Crystal record: LiAgHgSnS3Te (Cc)

LiAgHgSnS3Te was built from Ag2HgSnS3Te (Cm) by replacing 50% of the Ag by Li in an ordered pattern, then rearranging the Sn and Hg atoms into a pattern of space group Cc.

Method
Structure relaxed by r2SCAN in the program VASP. Relaxed separately: PBEsol (VASP) and the machine-learned potential PET-OMat-S.

Computing times, on virtual CPUs of a shared Intel Xeon server
Method | k-points | One run
r2SCAN (VASP) | 4×4×3 | not given
r2SCAN (GPAW) | 4×4×3 | 25 min on 8 CPUs
PBEsol (VASP) | 4×4×3 | not given
TPSSh (VASP) | 2×2×2 | not given
HSE06 (VASP) | 2×2×2 | not given
PET-OMat-S | n/a | under 1 s on 1 CPU
One run is the wall time to compute the 16-atom cell from scratch, at fixed geometry with those k-points, plus any analysis of its bands, orbitals and charges, which differs between methods.

The formation energy's elemental references include the S8 molecule.

Properties
Property | r2SCAN | PBEsol | PET-OMat-S
Formation energy (eV/atom) | −0.458 | −0.370 | −0.384
Volume per atom (Å³) | 25.89 | 25.08 | 26.73
Bulk modulus (GPa) | n/a | n/a | 31

It has no band gap in r2SCAN.

Stability
At 0 K, PET-OMat-S finds no imaginary vibration at the zone centre. In r2SCAN another ordering, of space group P1, lies 67 meV/atom lower.

Structure
The crystal is monoclinic, Cc (No. 9), with a = 12.053 Å, b = 8.325 Å, c = 8.257 Å, β = 90.3°. Its sites are S 4a (0.3931, 0.245, 0.510), 4a (0.1591, 0.512, 0.258), 4a (0.1154, 0.002, 0.755); Li 4a (0.2477, 0.244, 0.715); Ag 4a (0.2518, 0.243, 0.279); Sn 4a (0.4886, 0.505, 0.004); Hg 4a (0.0474, 0.495, 0.007); Te 4a (0.3726, 0.224, 0.994). Li has 3 S at 2.32 to 2.59 and 1 Te at 2.76 Å; Ag has 3 S at 2.51 to 2.63 and 1 Te at 2.78 Å; Sn has 3 S at 2.38 to 2.57 and 1 Te at 2.73 Å.